Relaxed structures: CdCl2

Hydrostatic pressure was applied to CdCl2. The atoms and the lattice relaxed at each pressure.

CdCl2 (R-3m), relaxed in PBE+D3(BJ) (Quantum ESPRESSO):
{"group": "R-3m", "cell": {"a": 3.864, "c": 17.564}, "sites": [["Cd", "3a", 0, 0, 0], ["Cl", "6c", 0, 0, 0.2512]]}

CdCl2 (R-3m), relaxed in PBE+D3 (GPAW):
{"group": "R-3m", "cell": {"a": 3.869, "c": 17.548}, "sites": [["Cd", "3a", 0, 0, 0], ["Cl", "6c", 0, 0, 0.2515]]}

CdCl2 (R-3m), at 1.5 GPa, relaxed in PBE+D3(BJ) (Quantum ESPRESSO):
{"group": "R-3m", "cell": {"a": 3.822, "c": 16.874}, "sites": [["Cd", "3a", 0, 0, 0], ["Cl", "6c", 0, 0, 0.2477]]}

CdCl2 (R-3m), at 1.5 GPa, relaxed in PBE+D3 (GPAW):
{"group": "R-3m", "cell": {"a": 3.831, "c": 16.869}, "sites": [["Cd", "3a", 0, 0, 0], ["Cl", "6c", 0, 0, 0.2482]]}

CdCl2 (R-3m), at 3 GPa, relaxed in PBE+D3(BJ) (Quantum ESPRESSO):
{"group": "R-3m", "cell": {"a": 3.786, "c": 16.509}, "sites": [["Cd", "3a", 0, 0, 0], ["Cl", "6c", 0, 0, 0.2456]]}

CdCl2 (R-3m), at 3 GPa, relaxed in PBE+D3 (GPAW):
{"group": "R-3m", "cell": {"a": 3.797, "c": 16.501}, "sites": [["Cd", "3a", 0, 0, 0], ["Cl", "6c", 0, 0, 0.2463]]}

CdCl2 (R-3m), at 6 GPa, relaxed in PBE+D3(BJ) (Quantum ESPRESSO):
{"group": "R-3m", "cell": {"a": 3.722, "c": 16.09}, "sites": [["Cd", "3a", 0, 0, 0], ["Cl", "6c", 0, 0, 0.2429]]}

CdCl2 (R-3m), at 6 GPa, relaxed in PBE+D3 (GPAW):
{"group": "R-3m", "cell": {"a": 3.737, "c": 16.063}, "sites": [["Cd", "3a", 0, 0, 0], ["Cl", "6c", 0, 0, 0.2437]]}
